Relaxed structures: Ir3Co4Ag

In Ir3Co4Ag, one Co atom in 16 (site 1 of 3) was replaced by Mn or Fe. All runs used one cell of 32 atoms, in which the atoms and the lattice relaxed.

Ir3Co4Ag (P2/m), spin-polarized, relaxed in PBEsol:
{"group": "P2/m", "cell": {"a": 4.515, "b": 5.295, "c": 4.519, "beta": 109.1}, "sites": [["Ag", "1e", 0.5, 0.5, 0], ["Co", "1c", 0, 0, 0.5], ["Co", "1d", 0.5, 0, 0], ["Co", "2l", 0.5, 0.2224, 0.5], ["Ir", "1f", 0, 0.5, 0.5], ["Ir", "2i", 0, 0.2381, 0]]}

Ir3Co4Ag (P2/m), spin-polarized, relaxed in r2SCAN (doubtful):
{"group": "P2/m", "cell": {"a": 4.543, "b": 5.363, "c": 4.543, "beta": 108.27}, "sites": [["Ag", "1f", 0, 0.5, 0.5], ["Co", "1c", 0, 0, 0.5], ["Co", "1d", 0.5, 0, 0], ["Co", "2l", 0.5, 0.2194, 0.5], ["Ir", "1e", 0.5, 0.5, 0], ["Ir", "2i", 0, 0.2381, 0]]}

Mn substituting for Co (site 1 of 3) in Ir3Co4Ag (P2/m), 1 in 16, spin-polarized, relaxed in PBEsol:
32
Lattice="3.0266 5.3052 4.2861 -3.0266 5.3052 -4.2861 -9.0337 0 -0.033" pbc="T T T"
Co -6.03 4.135 -2.16
Co -8.25 5.282 -2.164
Co -3.81 5.282 -2.155
Co -6.03 6.488 -2.16
Ir -3.765 2.648 -2.145
Co -1.513 4.096 -2.143
Mn -1.513 6.538 -2.143
Co -2.259 0.003 -0.005
Ir -4.523 1.26 -0.01
Ir -0.003 1.266 -0.006
Ag -2.26 2.648 0
Ag -6.772 2.661 -0.044
Ir -9.035 4.047 -0.038
Ir -4.513 4.04 -0.013
Co -6.774 5.308 -0.028
Co -2.265 5.28 0.028
Ir -4.511 6.566 -0.023
Ir 0.003 6.571 0.006
Ag -6.773 7.953 -0.033
Ag -2.261 7.966 0.011
Ir -4.521 9.345 -0.02
Ir 0.001 9.352 0.005
Ir -5.271 2.657 2.116
Ir -0.737 2.657 2.137
Co -3.004 4.134 2.127
Co 1.513 4.145 2.143
Co -5.26 5.304 2.118
Co -0.747 5.304 2.135
Co -3.004 6.491 2.127
Co 1.513 6.496 2.143
Ir -5.268 7.954 2.112
Co -3.742 5.28 4.225

Mn substituting for Co (site 1 of 3) in Ir3Co4Ag (P2/m), 1 in 16, spin-polarized, relaxed in r2SCAN (doubtful):
32
Lattice="3.0849 5.3823 4.3623 -3.0849 5.3823 -4.3623 -9.1025 0 -0.1077" pbc="T T T"
Co -8.292 5.349 -2.255
Ir -3.839 2.683 -2.199
Co -1.542 4.073 -2.181
Co -6.094 4.205 -2.235
Co -3.896 5.349 -2.215
Co -6.094 6.563 -2.235
Mn -1.542 6.608 -2.181
Ag -6.841 2.71 -0.08
Ir -4.556 4.103 -0.052
Co -6.811 5.388 -0.054
Ir -9.066 6.678 -0.075
Ir -4.513 6.665 -0.074
Ag -6.8 8.062 -0.092
Ir -9.073 9.5 -0.078
Ir -4.546 9.485 -0.056
Ir -4.59 1.283 -0.034
Ir -0.036 1.296 -0.033
Ag -2.302 2.679 -0.015
Ir -0.029 4.118 -0.03
Ag -2.261 8.092 -0.028
Co -2.282 5.356 0.061
Ir -5.263 2.721 2.112
Ir -0.755 2.721 2.143
Co -3.009 4.197 2.127
Co -5.301 5.393 2.087
Co -3.009 6.574 2.127
Ir -5.264 8.065 2.091
Co 1.542 4.224 2.181
Co -0.716 5.393 2.167
Co 1.542 6.58 2.181
Co -3.736 5.356 4.194
Co 0.794 5.388 4.309

Fe substituting for Co (site 1 of 3) in Ir3Co4Ag (P2/m), 1 in 16, spin-polarized, relaxed in PBEsol:
32
Lattice="3.0269 5.301 4.2858 -3.0269 5.301 -4.2858 -9.0318 0 -0.035" pbc="T T T"
Co -6.029 4.126 -2.16
Co -8.267 5.29 -2.165
Co -3.792 5.29 -2.156
Co -6.029 6.482 -2.16
Ir -3.771 2.65 -2.148
Co -1.513 4.12 -2.143
Fe -1.513 6.489 -2.143
Co -2.259 0.001 -0.007
Ir -4.517 1.261 -0.014
Ir -0.006 1.263 -0.008
Ag -6.773 2.653 -0.034
Ag -2.259 2.65 -0.005
Ir -9.031 4.041 -0.037
Ir -4.514 4.038 -0.015
Co -6.772 5.302 -0.028
Co -2.26 5.29 0.007
Ir -4.515 6.562 -0.021
Ir 0.006 6.564 0.008
Ag -6.773 7.951 -0.03
Ag -2.258 7.954 -0.001
Ir -4.517 9.339 -0.02
Ir -0.001 9.342 0.002
Ir -5.267 2.651 2.116
Ir -0.737 2.651 2.135
Co -3.002 4.13 2.125
Co 1.513 4.131 2.143
Co -5.258 5.3 2.117
Co -0.747 5.3 2.134
Co -3.002 6.484 2.125
Co 1.513 6.484 2.143
Ir -5.26 7.951 2.113
Co -3.745 5.29 4.244

Fe substituting for Co (site 1 of 3) in Ir3Co4Ag (P2/m), 1 in 16, spin-polarized, relaxed in r2SCAN:
32
Lattice="3.0783 5.3719 4.3571 -3.0783 5.3719 -4.3571 -9.0838 0 -0.107" pbc="T T T"
Co -8.316 5.351 -2.253
Co -6.081 4.208 -2.232
Co -1.539 4.193 -2.179
Co -3.846 5.351 -2.211
Co -6.081 6.558 -2.232
Fe -1.539 6.584 -2.179
Ag -6.812 2.692 -0.09
Ir -9.084 4.094 -0.113
Ir -4.536 4.09 -0.051
Co -6.805 5.373 -0.068
Ir -4.531 6.649 -0.061
Ir -9.072 6.652 -0.094
Ag -6.81 8.055 -0.081
Ir -4.548 9.462 -0.056
Ir -4.553 1.277 -0.046
Ir -0.012 1.28 -0.013
Ag -2.274 2.683 -0.026
Co -2.267 5.358 0.001
Ag -2.271 8.064 -0.017
Ir 0 9.466 0.006
Ir -5.278 2.691 2.102
Ir -0.727 2.691 2.148
Co -3.003 4.199 2.125
Co -5.279 5.366 2.093
Co -3.003 6.554 2.125
Ir -5.266 8.05 2.093
Co 1.539 4.202 2.179
Co -0.727 5.366 2.157
Co 1.539 6.56 2.179
Ir -0.74 8.05 2.157
Co -3.738 5.358 4.249
Co 0.799 5.373 4.318
